Relaxed structures: La4N2Se3

The amount of Ge in La4N2Se3 was varied, by putting it in place of one N atom in cells of 36 and 18 atoms. In each cell the atoms and the lattice relaxed.

Ge substituting for N in La4N2Se3 (C2/c), 12.5% Ge, spin-polarized, relaxed in r2SCAN:
36
Lattice="0.0162 10.4004 -0.1578 6.6578 -5.0912 -6.7078 -6.7493 -5.1118 -6.832" pbc="T T T"
Se -0.084 -6.021 -11.832
Se -1.539 -1.169 -10.875
La -2.349 -4.151 -10.755
N 2.624 -3.678 -10.654
La -1.777 2.083 -10.603
Se 1.472 1.497 -10.01
La 1.607 -1.714 -9.768
La 2.161 -5.859 -9.666
N -2.839 -6.326 -9.649
N 3.893 -1.166 -9.55
Se -0.111 -4.056 -8.489
Ge -3.856 -1.195 -7.497
N 2.699 4.002 -7.524
La -2.233 4.468 -7.494
La 4.585 -0.689 -7.283
Se -1.743 1.424 -7.061
La 4.961 3.411 -7.106
Se 5.122 -3.721 -7.018
Se -5.189 4.003 -6.97
La 1.666 1.968 -6.703
Se 1.628 -1.267 -6.613
La -1.425 -2.109 -6.507
La 2.206 -4.282 -6.347
La -5.085 -3.477 -6.284
N 3.921 1.388 -6.287
La -4.765 1.166 -6.186
N -2.779 -3.96 -5.999
Se -0.079 4.308 -5.307
N 2.746 6.618 -4.224
La -2.198 5.963 -3.896
La -1.74 1.95 -3.701
Se 1.455 1.415 -3.554
Se -1.553 -1.33 -3.507
La 2.168 4.525 -3.331
La 1.683 -1.782 -3.185
Se 0.049 6.226 -1.833

Ge substituting for N in La4N2Se3 (C2/c), 12.5% Ge, spin-polarized, relaxed in PBEsol (doubtful):
36
Lattice="-0.0553 10.3058 -0.1407 6.6591 -5.0982 -6.474 -6.667 -5.0264 -6.5809" pbc="T T T"
Se -0.033 -6.044 -11.447
La -2.281 -4.144 -10.324
Se -1.528 -1.192 -10.275
La -1.751 2.013 -10.281
N 2.633 -3.647 -10.219
Se 1.47 1.437 -9.735
La 2.266 -5.891 -9.434
La 1.614 -1.683 -9.372
N -2.754 -6.312 -9.33
N 3.888 -1.162 -9.214
Se -0.02 -4.129 -8.237
N 2.693 3.882 -7.279
La -2.262 4.373 -7.223
La 4.561 -0.709 -7.006
Se -2.022 1.177 -6.922
Se 5.106 -3.731 -6.774
Ge -3.639 -0.758 -6.845
La 4.933 3.378 -6.849
Se -5.224 4.122 -6.676
La 1.7 1.919 -6.472
La -4.954 -3.28 -6.363
La -1.254 -2.116 -6.403
Se 1.677 -1.271 -6.296
La 2.198 -4.332 -6.162
N -2.71 -3.874 -6.003
N 3.899 1.369 -6.03
La -5.06 1.368 -5.823
Se -0.103 4.088 -5.104
N 2.676 6.469 -4.066
La -2.246 5.921 -3.843
La -1.765 1.933 -3.526
Se -1.458 -1.306 -3.423
La 1.679 -1.831 -3.097
Se 1.511 1.438 -3.071
La 2.116 4.486 -3.069
Se -0.034 6.2 -1.799

Ge substituting for N in La4N2Se3 (C2/c), 25% Ge, relaxed in r2SCAN:
18
Lattice="0.0784 -0.1116 6.6222 -6.6141 5.5912 -0.2008 -6.6322 -5.5983 -0.0107" pbc="T T T"
La -8.234 3.214 -0.16
Se -5.061 4.137 -0.018
La -5.093 -4.089 0.367
N -9.309 1.197 0.426
La -4.385 1.317 0.402
Se -6.547 -1.113 1.513
La -8.801 0.776 2.722
N -3.808 1.518 2.65
Se -8.082 3.91 2.89
La -8.226 -3.423 3.039
Se -5.131 -4.355 3.42
La -4.32 -0.725 3.385
La -4.91 3.579 3.464
N -9.281 -1.417 3.73
Se -6.525 1.081 4.782
La -8.531 -0.943 5.958
Ge -4.224 -1.556 6.241
Se -8.121 -4.066 6.266

Ge substituting for N in La4N2Se3 (C2/c), 25% Ge, relaxed in PBEsol (doubtful: this method may have relaxed the cell to another structure than the given one):
18
Lattice="0.1118 -0.0884 6.3689 -6.554 5.6269 -0.2069 -6.5345 -5.5916 -0.0644" pbc="T T T"
Se -5.063 4.184 -0.028
La -5.035 -4.104 0.249
N -9.235 1.229 0.3
La -4.354 1.396 0.347
Se -6.391 -1.121 1.357
La -8.672 0.823 2.561
N -3.732 1.539 2.558
La -8.08 -3.385 2.849
Se -7.991 3.917 2.877
Se -5.032 -4.343 3.29
La -4.225 -0.696 3.256
La -4.865 3.608 3.279
N -9.136 -1.369 3.478
Se -6.408 1.082 4.547
La -8.44 -0.91 5.681
Se -7.975 -3.99 5.967
La -8.017 3.142 6.142
Ge -4.139 -1.479 6.168
